Relaxed structures: Pb4CdTe5

Biaxial strain was applied to Pb4CdTe5 in the (001) plane. Positive strain is tensile. The atoms and the rest of the lattice relaxed, so that the only stress is the imposed one.

Pb4CdTe5 (I4/mmm), -2% biaxial strain in the (001) plane, relaxed in HSE06 (VASP):
{"group": "I4/mmm", "cell": {"a": 4.475, "c": 32.084}, "sites": [["Cd", "2a", 0, 0, 0], ["Pb", "4e", 0, 0, 0.1988], ["Pb", "4e", 0, 0, 0.4021], ["Te", "2b", 0, 0, 0.5], ["Te", "4e", 0, 0, 0.0943], ["Te", "4e", 0, 0, 0.2996]]}

Pb4CdTe5 (I4/mmm), -2% biaxial strain in the (001) plane, relaxed in PBEsol (VASP):
{"group": "I4/mmm", "cell": {"a": 4.424, "c": 31.717}, "sites": [["Cd", "2a", 0, 0, 0], ["Pb", "4e", 0, 0, 0.1979], ["Pb", "4e", 0, 0, 0.4013], ["Te", "2b", 0, 0, 0.5], ["Te", "4e", 0, 0, 0.0943], ["Te", "4e", 0, 0, 0.2992]]}

Pb4CdTe5 (I4/mmm), -2% biaxial strain in the (001) plane, relaxed in r2SCAN (VASP):
{"group": "I4/mmm", "cell": {"a": 4.49, "c": 32.173}, "sites": [["Cd", "2a", 0, 0, 0], ["Pb", "4e", 0, 0, 0.1986], ["Pb", "4e", 0, 0, 0.402], ["Te", "2b", 0, 0, 0.5], ["Te", "4e", 0, 0, 0.0943], ["Te", "4e", 0, 0, 0.2995]]}

Pb4CdTe5 (I4/mmm), -1% biaxial strain in the (001) plane, relaxed in HSE06 (VASP):
{"group": "I4/mmm", "cell": {"a": 4.521, "c": 32.024}, "sites": [["Cd", "2a", 0, 0, 0], ["Pb", "4e", 0, 0, 0.199], ["Pb", "4e", 0, 0, 0.4024], ["Te", "2b", 0, 0, 0.5], ["Te", "4e", 0, 0, 0.0941], ["Te", "4e", 0, 0, 0.2995]]}

Pb4CdTe5 (I4/mmm), -1% biaxial strain in the (001) plane, relaxed in PBEsol (VASP):
{"group": "I4/mmm", "cell": {"a": 4.469, "c": 31.669}, "sites": [["Cd", "2a", 0, 0, 0], ["Pb", "4e", 0, 0, 0.1981], ["Pb", "4e", 0, 0, 0.4015], ["Te", "2b", 0, 0, 0.5], ["Te", "4e", 0, 0, 0.0942], ["Te", "4e", 0, 0, 0.2994]]}

Pb4CdTe5 (I4/mmm), -1% biaxial strain in the (001) plane, relaxed in r2SCAN (VASP):
{"group": "I4/mmm", "cell": {"a": 4.536, "c": 32.11}, "sites": [["Cd", "2a", 0, 0, 0], ["Pb", "4e", 0, 0, 0.1988], ["Pb", "4e", 0, 0, 0.4023], ["Te", "2b", 0, 0, 0.5], ["Te", "4e", 0, 0, 0.094], ["Te", "4e", 0, 0, 0.2995]]}

Pb4CdTe5 (I4/mmm), +1% biaxial strain in the (001) plane, relaxed in HSE06 (VASP):
{"group": "I4/mmm", "cell": {"a": 4.612, "c": 31.907}, "sites": [["Cd", "2a", 0, 0, 0], ["Pb", "4e", 0, 0, 0.1994], ["Pb", "4e", 0, 0, 0.403], ["Te", "2b", 0, 0, 0.5], ["Te", "4e", 0, 0, 0.0934], ["Te", "4e", 0, 0, 0.2994]]}

Pb4CdTe5 (I4/mmm), +1% biaxial strain in the (001) plane, relaxed in PBEsol (VASP):
{"group": "I4/mmm", "cell": {"a": 4.559, "c": 31.567}, "sites": [["Cd", "2a", 0, 0, 0], ["Pb", "4e", 0, 0, 0.1985], ["Pb", "4e", 0, 0, 0.402], ["Te", "2b", 0, 0, 0.5], ["Te", "4e", 0, 0, 0.0939], ["Te", "4e", 0, 0, 0.2995]]}

Pb4CdTe5 (I4/mmm), +1% biaxial strain in the (001) plane, relaxed in r2SCAN (VASP):
{"group": "I4/mmm", "cell": {"a": 4.628, "c": 31.983}, "sites": [["Cd", "2a", 0, 0, 0], ["Pb", "4e", 0, 0, 0.1991], ["Pb", "4e", 0, 0, 0.4029], ["Te", "2b", 0, 0, 0.5], ["Te", "4e", 0, 0, 0.0934], ["Te", "4e", 0, 0, 0.2994]]}

Pb4CdTe5 (I4/mmm), +2% biaxial strain in the (001) plane, relaxed in HSE06 (VASP):
{"group": "I4/mmm", "cell": {"a": 4.658, "c": 31.847}, "sites": [["Cd", "2a", 0, 0, 0], ["Pb", "4e", 0, 0, 0.1996], ["Pb", "4e", 0, 0, 0.4033], ["Te", "2b", 0, 0, 0.5], ["Te", "4e", 0, 0, 0.0931], ["Te", "4e", 0, 0, 0.2994]]}

Pb4CdTe5 (I4/mmm), +2% biaxial strain in the (001) plane, relaxed in PBEsol (VASP):
{"group": "I4/mmm", "cell": {"a": 4.605, "c": 31.513}, "sites": [["Cd", "2a", 0, 0, 0], ["Pb", "4e", 0, 0, 0.1986], ["Pb", "4e", 0, 0, 0.4023], ["Te", "2b", 0, 0, 0.5], ["Te", "4e", 0, 0, 0.0936], ["Te", "4e", 0, 0, 0.2995]]}

Pb4CdTe5 (I4/mmm), +2% biaxial strain in the (001) plane, relaxed in r2SCAN (VASP):
{"group": "I4/mmm", "cell": {"a": 4.674, "c": 31.919}, "sites": [["Cd", "2a", 0, 0, 0], ["Pb", "4e", 0, 0, 0.1993], ["Pb", "4e", 0, 0, 0.4032], ["Te", "2b", 0, 0, 0.5], ["Te", "4e", 0, 0, 0.0931], ["Te", "4e", 0, 0, 0.2994]]}

Pb4CdTe5 (I4/mmm), +2% biaxial strain in the (001) plane, other dimensions held, relaxed in HSE06 (VASP):
{"group": "I4/mmm", "cell": {"a": 4.658, "c": 31.964}, "sites": [["Cd", "2a", 0, 0, 0], ["Pb", "4e", 0, 0, 0.1997], ["Pb", "4e", 0, 0, 0.4034], ["Te", "2b", 0, 0, 0.5], ["Te", "4e", 0, 0, 0.093], ["Te", "4e", 0, 0, 0.2993]]}

Pb4CdTe5 (I4/mmm), +2% biaxial strain in the (001) plane, other dimensions held, relaxed in PBEsol (VASP):
{"group": "I4/mmm", "cell": {"a": 4.605, "c": 31.617}, "sites": [["Cd", "2a", 0, 0, 0], ["Pb", "4e", 0, 0, 0.1987], ["Pb", "4e", 0, 0, 0.4023], ["Te", "2b", 0, 0, 0.5], ["Te", "4e", 0, 0, 0.0936], ["Te", "4e", 0, 0, 0.2995]]}

Pb4CdTe5 (I4/mmm), +2% biaxial strain in the (001) plane, other dimensions held, relaxed in r2SCAN (VASP):
{"group": "I4/mmm", "cell": {"a": 4.674, "c": 32.051}, "sites": [["Cd", "2a", 0, 0, 0], ["Pb", "4e", 0, 0, 0.1995], ["Pb", "4e", 0, 0, 0.4033], ["Te", "2b", 0, 0, 0.5], ["Te", "4e", 0, 0, 0.093], ["Te", "4e", 0, 0, 0.2994]]}
